Sn2Si2GeC3 (R3m)

This crystal was modelled from SnSiGe2 (R3m; itself made from SiGe by substitution) by replacing 75% of the Ge by C in an ordered pattern.

How was it computed?
The geometry is from PBE (VASP, 520 eV cutoff) under symmetry constraints. Values from the machine-learned potential PET-OMAD-S follow a separate relaxation.

Computing times, on virtual CPUs of a shared server
Method | k-points | One run
PBE (VASP) | 7×7×7 | 2.4 min on 1 CPU
r2SCAN (VASP) | 7×7×7 | 6.1 min on 1 CPU
PET-OMAD-S | n/a | under 1 s on 1 CPU
One run is the wall time to compute the 8-atom cell from scratch, at fixed geometry with those k-points, plus any analysis of its bands, orbitals and charges, which differs between methods.

An atom moved by 1.3 Å as the cell relaxed, so its bonds may not be those that it was built with. The cell's proportions changed by 33% as it relaxed. Its cell repeats the parent's along one axis only, so it is a superlattice, whose gap and energy can be far from those of a well-mixed alloy. A machine-learned potential finds that this structure, once disturbed, distorts and gains at least 33 meV per atom. The density of states is a broadened average over interpolated bands, and can be 20% or more from the value at the Fermi level itself. The formation energy's elemental references include diamond-cubic C.

What does the calculation predict?
Method | Formation energy (eV/atom) | Volume per atom (Å³) | Density of states within 0.4 eV of E_F (states/eV per atom)
PBE | 0.382 | 15.93 | 0.25
PET-OMAD-S | 0.373 | 15.52 | n/a

It has no band gap in PBE.

What is known of its stability?
At 0 K, PET-OMAD-S finds it unstable against strain. In PBE it is unstable against its elements.

Where are the atoms?
The crystal is trigonal (R3m). Its primitive cell in extended XYZ format, in Å:
8
Lattice="-3.2301 0 0 1.6151 -2.7974 0 1.6151 -0.9325 14.1073" pbc="T T T"
Si 1.615 -2.797 0.858
Si 0 -1.865 6.476
C 0 -1.865 4.6
C 1.615 -2.797 7.027
C -1.615 -0.932 1.446
Ge -1.615 -0.932 12.458
Sn 1.615 -2.797 9.314
Sn -1.615 -0.932 3.669